Relaxed structures: ScSe2

In ScSe2, a fraction x of the Se atoms was replaced by Te. Every composition used one cell of 12 atoms with 8 of these sites, and the atoms and the lattice relaxed.

ScSe2 (P-1), relaxed in r2SCAN (our DFT code):
{"group": "P-1", "cell": {"a": 3.891, "b": 5.368, "c": 7.389, "alpha": 80.74, "beta": 74.73, "gamma": 90.0}, "sites": [["Sc", "2i", 0.176, 0.2169, 0.6478], ["Se", "2i", 0.1873, 0.7228, 0.6256], ["Se", "2i", 0.459, 0.7884, 0.0821]]}

ScSe2 (P-1), relaxed in PBEsol (our DFT code):
{"group": "P-1", "cell": {"a": 3.816, "b": 5.293, "c": 7.221, "alpha": 98.77, "beta": 105.32, "gamma": 90.01}, "sites": [["Sc", "2i", 0.1775, 0.2217, 0.3548], ["Se", "2i", 0.1822, 0.7233, 0.3646], ["Se", "2i", 0.4609, 0.7821, 0.9222]]}

ScSe2 (started in P-1), relaxed in r2SCAN+SOC (our DFT code):
{"group": "C2/m", "cell": {"a": 14.256, "b": 3.891, "c": 5.367, "beta": 99.57}, "sites": [["Sc", "4i", 0.1761, 0, 0.217], ["Se", "4i", 0.041, 0.5, 0.2116], ["Se", "4i", 0.1872, 0, 0.7229]]}

ScSe2 (started in P-1), relaxed in HSE06 (our DFT code):
{"group": "C2/m", "cell": {"a": 14.312, "b": 3.881, "c": 5.373, "beta": 100.15}, "sites": [["Sc", "4i", 0.1758, 0, 0.2139], ["Se", "4i", 0.0414, 0.5, 0.211], ["Se", "4i", 0.1882, 0, 0.7213]]}

ScSe2 (P-1), relaxed in LDA (SIESTA):
{"group": "P-1", "cell": {"a": 3.787, "b": 5.246, "c": 7.117, "alpha": 82.55, "beta": 74.58, "gamma": 90.0}, "sites": [["Sc", "2i", 0.1771, 0.2266, 0.6461], ["Se", "2i", 0.1815, 0.7275, 0.6368], ["Se", "2i", 0.4628, 0.7752, 0.074]]}

Sc2TeSe3 (P1), relaxed in PBEsol (our DFT code):
12
Lattice="-0.9382 3.8866 5.3506 0.8926 3.8329 -5.3189 -7.1778 -1.8882 -0.0269" pbc="T T T"
Sc -3.912 1.923 -4.036
Se -2.006 3.856 -3.831
Se -4.258 1.951 -1.456
Te -0.266 1.98 -1.264
Sc -2.403 3.911 -1.132
Se -0.5 5.833 -1.128
Sc -4.803 1.934 1.103
Se -6.771 3.843 1.062
Se -6.707 0.016 1.172
Se -2.944 3.878 1.505
Te -5.447 1.971 3.83
Sc -3.322 3.891 4.203

Sc2TeSe3 (P1), relaxed in HSE06 (our DFT code):
12
Lattice="-1.0033 3.9667 5.4277 0.9565 3.9124 -5.3956 -7.3653 -1.9274 0.0276" pbc="T T T"
Sc -4.017 1.961 -4.099
Se -2.128 3.936 -3.86
Se -4.255 1.99 -1.453
Te -0.292 2.019 -1.231
Sc -2.43 3.992 -1.083
Se -0.537 5.954 -1.107
Sc -4.969 1.969 1.1
Se -6.928 3.919 1.083
Se -6.857 0.02 1.218
Se -3.136 3.956 1.551
Te -5.513 2.02 3.91
Sc -3.412 3.976 4.329

ScTeSe (Cm), relaxed in r2SCAN (our DFT code):
{"group": "Cm", "cell": {"a": 15.083, "b": 4.016, "c": 5.647, "beta": 100.55}, "sites": [["Sc", "2a", 0.1805, 0, 0.2224], ["Sc", "2a", 0.3209, 0.5, 0.8059], ["Se", "2a", 0.0535, 0.5, 0.1982], ["Se", "2a", 0.3082, 0.5, 0.2817], ["Te", "2a", 0.178, 0, 0.7205], ["Te", "2a", 0.4589, 0, 0.7714]]}

ScTeSe (started in Cm), relaxed in PBEsol (our DFT code):
12
Lattice="-0.9595 3.8893 5.456 0.9599 3.8912 -5.457 -7.3667 -1.9458 0.0098" pbc="T T T"
Sc -3.912 1.947 -4.196
Se -2.035 3.893 -3.906
Te -4.601 1.943 -1.513
Te -0.352 1.942 -1.279
Te -0.352 5.832 -1.279
Sc -2.49 3.888 -1.129
Se -6.791 0.002 1.136
Se -6.791 3.893 1.136
Sc -4.871 1.946 1.26
Se -2.994 3.892 1.55
Te -5.56 1.942 3.944
Sc -3.45 3.888 4.327

ScTeSe (started in Cm), relaxed in r2SCAN+SOC (our DFT code):
12
Lattice="-1.0021 4.0158 5.5577 1.0017 4.0152 -5.557 -7.5433 -2.0076 0.0354" pbc="T T T"
Sc -4.041 2.007 -4.298
Se -2.174 4.015 -3.979
Te -4.578 2.008 -1.529
Te -0.392 2.008 -1.269
Te -0.392 6.024 -1.268
Sc -2.51 4.016 -1.067
Se -6.933 -0.001 1.134
Se -6.933 4.015 1.135
Sc -5.043 2.007 1.26
Se -3.176 4.015 1.579
Te -5.58 2.009 4.028
Sc -3.511 4.016 4.491

ScTeSe (Cm), relaxed in HSE06 (our DFT code):
{"group": "Cm", "cell": {"a": 15.078, "b": 4.004, "c": 5.647, "beta": 100.91}, "sites": [["Sc", "2a", 0.1802, 0, 0.2202], ["Sc", "2a", 0.3213, 0.5, 0.8068], ["Se", "2a", 0.0535, 0.5, 0.1985], ["Se", "2a", 0.3075, 0.5, 0.2832], ["Te", "2a", 0.1784, 0, 0.7194], ["Te", "2a", 0.4593, 0, 0.7719]]}

ScTeSe (started in Cm), relaxed in LDA (SIESTA):
12
Lattice="-0.9062 3.862 5.4234 0.9064 3.8628 -5.4237 -7.2767 -1.9317 -0.0468" pbc="T T T"
Sc -3.905 1.931 -4.19
Se -2.023 3.863 -3.921
Te -4.555 1.931 -1.521
Te -0.343 1.93 -1.308
Te -0.343 5.793 -1.308
Sc -2.461 3.862 -1.157
Se -6.729 0 1.109
Se -6.729 3.863 1.109
Sc -4.811 1.931 1.233
Se -2.929 3.862 1.502
Te -5.462 1.93 3.903
Sc -3.367 3.862 4.267

Sc4Te7Se (P1), relaxed in PBEsol (our DFT code):
12
Lattice="-0.9022 4.0008 5.6352 0.8987 3.9974 -5.6332 -7.45 -1.9964 -0.0851" pbc="T T T"
Sc -4.092 1.939 -4.402
Te -1.982 4 -4.105
Te -4.632 1.99 -1.601
Te -0.428 2.002 -1.346
Sc -2.539 3.997 -1.314
Te -0.396 5.996 -1.202
Se -6.867 3.999 1.128
Te -7.035 0.005 1.209
Sc -4.976 2.064 1.23
Te -2.822 4.007 1.536
Te -5.521 2.01 4.03
Sc -3.432 4.004 4.338

Sc4Te7Se (P1), relaxed in HSE06 (our DFT code):
12
Lattice="-0.9865 4.116 5.7393 0.9825 4.1103 -5.7356 -7.6522 -2.053 -0.0078" pbc="T T T"
Sc -4.206 1.998 -4.487
Te -2.139 4.116 -4.135
Te -4.604 2.054 -1.593
Te -0.445 2.061 -1.338
Sc -2.532 4.108 -1.249
Te -0.404 6.174 -1.176
Sc -5.184 2.112 1.249
Se -7.044 4.112 1.179
Te -7.23 -0.001 1.258
Te -3.063 4.111 1.612
Te -5.568 2.067 4.145
Sc -3.517 4.127 4.51

ScTe2 (P-1), relaxed in r2SCAN (our DFT code):
{"group": "P-1", "cell": {"a": 4.156, "b": 5.844, "c": 8.033, "alpha": 98.18, "beta": 104.99, "gamma": 90.01}, "sites": [["Sc", "2i", 0.1806, 0.2235, 0.3608], ["Te", "2i", 0.1826, 0.7255, 0.3656], ["Te", "2i", 0.4545, 0.778, 0.9096]]}

ScTe2 (P-1), relaxed in PBEsol (our DFT code):
{"group": "P-1", "cell": {"a": 4.023, "b": 5.72, "c": 7.774, "alpha": 83.19, "beta": 75.01, "gamma": 90.0}, "sites": [["Sc", "2i", 0.1841, 0.2321, 0.632], ["Te", "2i", 0.174, 0.7287, 0.6515], ["Te", "2i", 0.4567, 0.7704, 0.086]]}

ScTe2 (P-1), relaxed in HSE06 (our DFT code):
{"group": "P-1", "cell": {"a": 4.143, "b": 5.842, "c": 8.01, "alpha": 98.58, "beta": 104.98, "gamma": 90.01}, "sites": [["Sc", "2i", 0.1798, 0.2207, 0.3593], ["Te", "2i", 0.1834, 0.7239, 0.3669], ["Te", "2i", 0.4551, 0.7779, 0.9106]]}

ScTe2 (P-1), relaxed in LDA (SIESTA):
{"group": "P-1", "cell": {"a": 3.996, "b": 5.678, "c": 7.682, "alpha": 95.66, "beta": 105.04, "gamma": 90.02}, "sites": [["Sc", "2i", 0.1844, 0.2353, 0.3682], ["Te", "2i", 0.1736, 0.7324, 0.3475], ["Te", "2i", 0.4573, 0.7658, 0.9157]]}
